Computed properties of Hf3SnS5Se2Te (Cm)

Hf3SnS5Se2Te was derived from Sn4S5Se2Te (Cm; itself made from SnS2 by substitution) by replacing 75% of the Sn by Hf in an ordered pattern.

How was it computed?
The geometry is from PBE (420 eV cutoff) under symmetry constraints. Values from the machine-learned potential PET-MAD-S 1.6 follow a separate relaxation.

Computing times, on virtual CPUs of a shared Intel Xeon (Granite Rapids) server
Method | k-points | One run
PBE | 5×5×5 | 5.3 min on 1 CPU
PET-MAD-S 1.6 | n/a | under 1 s on 1 CPU
One run is the wall time to compute the 12-atom cell from scratch, at fixed geometry with those k-points, plus any analysis of its bands, orbitals and charges, which differs between methods.

The density of states is a broadened average over interpolated bands, and can be 20% or more from the value at the Fermi level itself. The formation energy's elemental references include the S8 molecule.

Where are the atoms?
The crystal is monoclinic (Cm). Its primitive cell in fractional coordinates:
a, b, c = 7.617, 7.617, 7.651 Å; α, β, γ = 120.81°, 120.81°, 59.2°
S 0.1467 0.617 0.3785
S 0.617 0.1467 0.3785
S 0.6229 0.6229 0.8471
S 0.1277 0.1277 0.8646
S 0.128 0.128 0.4003
Se 0.6303 0.1147 0.8842
Se 0.1147 0.6303 0.8842
Hf 0.8738 0.3612 0.6216
Hf 0.3612 0.8738 0.6216
Hf 0.364 0.364 0.1248
Sn 0.3768 0.3768 0.6387
Te 0.6369 0.6369 0.3559

What is known of its stability?
At 0 K, PET-MAD-S 1.6 finds no imaginary vibration at the zone centre. Its PBE energy of mixing from Sn4S5Se2Te and Hf4S5Se2Te in the Cm structure is +36 meV/atom.

What does the calculation predict?
Property | PBE | PET-MAD-S 1.6
Formation energy (eV/atom) | −1.094 | −1.318
Volume per atom (Å³) | 25.67 | 24.93
Bulk modulus (GPa) | n/a | 43
Density of states within 0.4 eV of E_F (states/eV per atom) | 0.23 | n/a

It has no band gap in PBE.